Computed properties of TaSi3Ge4 (Pm)

This crystal was modelled from SnGe (Pmna; itself made from Ge by substitution) by replacing 75% of the Sn by Si in an ordered pattern, then replacing Sn by Ta.

The geometry is from r2SCAN (our DFT code, 500 eV cutoff) under symmetry constraints. Values from the machine-learned potential PET-OMat-S follow a separate relaxation.

Computing times, on virtual CPUs of a shared Intel Xeon server
Method | k-points | One run
r2SCAN (our DFT code) | 10×5×7 | 4.2 min on 1 CPU
LAK (VASP) | 10×5×7 | not given
HLE17 (VASP) | 10×5×7 | not given
HSE06 (our DFT code) | 10×5×7 | 2.7 min on 8 CPUs
PET-OMat-S | n/a | under 1 s on 1 CPU
One run is the wall time to compute the 8-atom cell from scratch, at fixed geometry with those k-points, plus any analysis of its bands, orbitals and charges, which differs between methods.

The density of states is a broadened average over interpolated bands, and can be 20% or more from the value at the Fermi level itself. A review of the runs doubts the band gap and density of states from HSE06 (our DFT code), as a missing or small moment may come from starting with too little spin, or none.

data_TaSi3Ge4
_symmetry_space_group_name_H-M 'Pm'
_symmetry_Int_Tables_number 6
_cell_length_a 5.793
_cell_length_b 3.911
_cell_length_c 7.997
_cell_angle_alpha 90
_cell_angle_beta 90
_cell_angle_gamma 90
loop_
_atom_site_label
_atom_site_fract_x
_atom_site_fract_y
_atom_site_fract_z
Ge1 0.3773 0.5 0.1215
Ge2 0.1184 0 0.1201
Ge3 0.8693 0 0.8683
Ge4 0.6171 0.5 0.8665
Si1 0.359 0.5 0.6299
Si2 0.1268 0 0.6302
Si3 0.9033 0 0.3815
Ta1 0.6288 0.5 0.382

Formation energy (eV/atom): r2SCAN gives 0.377, PET-OMat-S gives 0.360
Volume per atom (Å³): r2SCAN gives 22.65, PET-OMat-S gives 23.30
Bulk modulus (GPa): PET-OMat-S gives 67
Density of states at E_F (states/eV per atom): r2SCAN gives 0.50
Highest phonon at Γ (cm⁻¹): r2SCAN gives 442, PET-OMat-S gives 426

It has no band gap in r2SCAN, and the states at the Fermi level are mainly Ta d. It has none in HSE06 either.

At 0 K, r2SCAN finds no imaginary vibration at the zone centre, though PBEsol in our DFT code finds it unstable, with imaginary vibration at the zone centre (down to 34i cm⁻¹). In r2SCAN it is unstable against its elements.